Crystal record: Ti3Se2O4 (C2)

This crystal was modelled from SiO2 (P6222) by replacing 33.3% of the O by Se in an ordered pattern, then replacing Si by Ti.

PBE: plane-wave DFT (our DFT code), gave the structure
MACE-MPA-0: machine-learned potential, relaxed for itself
SCAN: meta-GGA DFT (VASP), at the PBE geometry

Computing times, on virtual CPUs of a shared Intel Xeon (Granite Rapids) server
Method | k-points | One run
PBE (our DFT code) | 6×6×5 | 2.6 min on 1 CPU
SCAN (VASP) | 6×6×5 | not given
MACE-MPA-0 | n/a | under 1 s on 1 CPU
One run is the wall time to compute the 9-atom cell from scratch, at fixed geometry with those k-points, plus any analysis of its bands, orbitals and charges, which differs between methods.

data_Ti3Se2O4
_symmetry_space_group_name_H-M 'C2'
_symmetry_Int_Tables_number 5
_cell_length_a 5.914
_cell_length_b 11.402
_cell_length_c 6.768
_cell_angle_alpha 90
_cell_angle_beta 94.11
_cell_angle_gamma 90
loop_
_atom_site_label
_atom_site_fract_x
_atom_site_fract_y
_atom_site_fract_z
Se1 0.2439 0.0776 0.2
O1 0.1811 0.3816 0.16
O2 0 0.2652 0.5
O3 0 0.8004 0.5
Ti1 0 0.4742 0
Ti2 0.2403 0.2708 0.3492

Band gap (eV): PBE gives 1.39, SCAN gives 1.65
Formation energy (eV/atom): PBE gives −2.275, MACE-MPA-0 gives −2.336
Volume per atom (Å³): PBE gives 25.29, MACE-MPA-0 gives 25.24
Harmonic-mean hole mass (m_e): PBE gives 1.57

In PBE the gap is direct; the valence edge is mainly Se p; the conduction edge is mainly Ti d.

At 0 K, MACE-MPA-0 finds it unstable, with imaginary vibration at the zone centre (down to 27i cm⁻¹).